Relaxed structures: YHfN2

In YHfN2, every Y atom was replaced by Ti, Zr or La. Each began in the structure of YHfN2, and the atoms and the lattice relaxed within its symmetry.

YHfN2 (R-3m), relaxed in LDA (VASP):
{"group": "R-3m", "cell": {"a": 3.249, "c": 16.186}, "sites": [["Hf", "3b", 0, 0, 0.5], ["N", "6c", 0, 0, 0.2418], ["Y", "3a", 0, 0, 0]]}

YHfN2 (R-3m), relaxed in SCAN+rVV10 (VASP):
{"group": "R-3m", "cell": {"a": 3.279, "c": 16.337}, "sites": [["Hf", "3b", 0, 0, 0.5], ["N", "6c", 0, 0, 0.2412], ["Y", "3a", 0, 0, 0]]}

YHfN2 (R-3m), relaxed in HSE06 (our DFT code):
{"group": "R-3m", "cell": {"a": 3.291, "c": 16.37}, "sites": [["Hf", "3b", 0, 0, 0.5], ["N", "6c", 0, 0, 0.2421], ["Y", "3a", 0, 0, 0]]}

TiHfN2 (R-3m), relaxed in LDA (VASP):
{"group": "R-3m", "cell": {"a": 3.074, "c": 14.911}, "sites": [["Hf", "3b", 0, 0, 0.5], ["N", "6c", 0, 0, 0.2532], ["Ti", "3a", 0, 0, 0]]}

TiHfN2 (R-3m), relaxed in SCAN+rVV10 (VASP):
{"group": "R-3m", "cell": {"a": 3.103, "c": 15.068}, "sites": [["Hf", "3b", 0, 0, 0.5], ["N", "6c", 0, 0, 0.2521], ["Ti", "3a", 0, 0, 0]]}

ZrHfN2 (R-3m), relaxed in r2SCAN+SOC (our DFT code):
{"group": "R-3m", "cell": {"a": 3.213, "c": 15.869}, "sites": [["Hf", "3b", 0, 0, 0.5], ["N", "6c", 0, 0, 0.2461], ["Zr", "3a", 0, 0, 0]]}

ZrHfN2 (R-3m), relaxed in SCAN+rVV10 (VASP):
{"group": "R-3m", "cell": {"a": 3.198, "c": 15.797}, "sites": [["Hf", "3b", 0, 0, 0.5], ["N", "6c", 0, 0, 0.2454], ["Zr", "3a", 0, 0, 0]]}

ZrHfN2 (R-3m), relaxed in HSE06 (our DFT code):
{"group": "R-3m", "cell": {"a": 3.209, "c": 15.775}, "sites": [["Hf", "3b", 0, 0, 0.5], ["N", "6c", 0, 0, 0.2468], ["Zr", "3a", 0, 0, 0]]}

LaHfN2 (R-3m), relaxed in PBEsol (our DFT code):
{"group": "R-3m", "cell": {"a": 3.318, "c": 17.587}, "sites": [["Hf", "3b", 0, 0, 0.5], ["La", "3a", 0, 0, 0], ["N", "6c", 0, 0, 0.234]]}

LaHfN2 (R-3m), relaxed in LDA (VASP):
{"group": "R-3m", "cell": {"a": 3.287, "c": 17.515}, "sites": [["Hf", "3b", 0, 0, 0.5], ["La", "3a", 0, 0, 0], ["N", "6c", 0, 0, 0.2336]]}

LaHfN2 (R-3m), relaxed in r2SCAN+SOC (our DFT code):
{"group": "R-3m", "cell": {"a": 3.338, "c": 17.773}, "sites": [["Hf", "3b", 0, 0, 0.5], ["La", "3a", 0, 0, 0], ["N", "6c", 0, 0, 0.2332]]}

LaHfN2 (R-3m), relaxed in SCAN+rVV10 (VASP):
{"group": "R-3m", "cell": {"a": 3.318, "c": 17.667}, "sites": [["Hf", "3b", 0, 0, 0.5], ["La", "3a", 0, 0, 0], ["N", "6c", 0, 0, 0.233]]}

LaHfN2 (R-3m), relaxed in HSE06 (our DFT code):
{"group": "R-3m", "cell": {"a": 3.343, "c": 17.639}, "sites": [["Hf", "3b", 0, 0, 0.5], ["La", "3a", 0, 0, 0], ["N", "6c", 0, 0, 0.2338]]}

ZrHfN2 (R-3m), held on the lattice of YHfN2, relaxed in r2SCAN (our DFT code):
{"group": "R-3m", "cell": {"a": 3.297, "c": 16.411}, "sites": [["Hf", "3b", 0, 0, 0.5], ["N", "6c", 0, 0, 0.2448], ["Zr", "3a", 0, 0, 0]]}

ZrHfN2 (R-3m), held on the lattice of YHfN2, relaxed in PBEsol (our DFT code):
{"group": "R-3m", "cell": {"a": 3.276, "c": 16.301}, "sites": [["Hf", "3b", 0, 0, 0.5], ["N", "6c", 0, 0, 0.2462], ["Zr", "3a", 0, 0, 0]]}

ZrHfN2 (R-3m), held on the lattice of YHfN2, relaxed in LDA (VASP):
{"group": "R-3m", "cell": {"a": 3.249, "c": 16.185}, "sites": [["Hf", "3b", 0, 0, 0.5], ["N", "6c", 0, 0, 0.2457], ["Zr", "3a", 0, 0, 0]]}

ZrHfN2 (R-3m), held on the lattice of YHfN2, relaxed in r2SCAN+SOC (our DFT code):
{"group": "R-3m", "cell": {"a": 3.296, "c": 16.408}, "sites": [["Hf", "3b", 0, 0, 0.5], ["N", "6c", 0, 0, 0.2447], ["Zr", "3a", 0, 0, 0]]}

ZrHfN2 (R-3m), held on the lattice of YHfN2, relaxed in SCAN+rVV10 (VASP):
{"group": "R-3m", "cell": {"a": 3.279, "c": 16.337}, "sites": [["Hf", "3b", 0, 0, 0.5], ["N", "6c", 0, 0, 0.2441], ["Zr", "3a", 0, 0, 0]]}

ZrHfN2 (R-3m), held on the lattice of YHfN2, relaxed in HSE06 (our DFT code):
{"group": "R-3m", "cell": {"a": 3.291, "c": 16.37}, "sites": [["Hf", "3b", 0, 0, 0.5], ["N", "6c", 0, 0, 0.2453], ["Zr", "3a", 0, 0, 0]]}
